Trigonal SnGePb4 from first principles

SnGePb4 was derived from SnGeSi4 (P-3m1; itself made from Si by substitution) by replacing Si by Pb.

How was it computed?
The geometry is from r2SCAN (VASP, 520 eV cutoff) under symmetry constraints. Single-point runs followed with the hybrid HSE06 (VASP) and the hybrid HSE12 (VASP). Values from PBEsol (GPAW) follow a separate relaxation.

Computing times, on virtual CPUs of a shared Intel Xeon server
Method | k-points | One run
r2SCAN (VASP) | 8×8×2 | not given
r2SCAN (GPAW) | 8×8×2 | 26 min on 8 CPUs
PBEsol (GPAW) | 8×8×2 | 2.6 min on 8 CPUs
LAK (VASP) | 8×8×2 | not given
MS1 (VASP) | 8×8×2 | not given
HSE06 (VASP) | 8×8×2 | not given
HSE12 (VASP) | 8×8×2 | not given
One run is the wall time to compute the 12-atom cell from scratch, at fixed geometry with those k-points, plus any analysis of its bands, orbitals and charges, which differs between methods. HSE06 (VASP) takes its exact exchange from every second k-point along each axis. HSE12 (VASP) takes its exact exchange from every second k-point along each axis.

A machine-learned potential finds that this structure, once disturbed, distorts and gains at least 157 meV per atom. HSE06 tends to make a metal's bands too wide and its moments too large, so a GGA is often nearer to measurement. HSE12 tends to make a metal's bands too wide and its moments too large, so a GGA is often nearer to measurement. HSE12 is a refit of the screened hybrid HSE06, with more exact exchange. The density of states is a broadened average over interpolated bands, and can be 20% or more from the value at the Fermi level itself.

What does the calculation predict?
Formation energy (eV/atom): r2SCAN gives 0.195, PBEsol gives 0.263
Volume per atom (Å³): r2SCAN gives 37.31, PBEsol gives 36.44
Density of states within 0.4 eV of E_F (states/eV per atom): r2SCAN gives 0.26, HSE06 gives 0.21, PBEsol gives 0.28, HSE12 gives 0.18

It has no band gap in r2SCAN. It has none in HSE06 or HSE12 either. The machine-learned potential SevenNet-l3i5 has no result, as it relaxes the crystal to another structure.

What is known of its stability?
In r2SCAN it is unstable against its elements.

Where are the atoms?
{"space_group": "P-3m1 (No. 164)", "abc_angstrom": [4.675, 4.675, 23.652], "angles": [90, 90, 120], "sites": [["Pb", "2d", 0.6667, 0.3333, 0.3865], ["Pb", "2c", 0, 0, 0.4372], ["Pb", "2c", 0, 0, 0.063], ["Pb", "2d", 0.3333, 0.6667, 0.1137], ["Ge", "2d", 0.6667, 0.3333, 0.2701], ["Sn", "2d", 0.3333, 0.6667, 0.2379]]}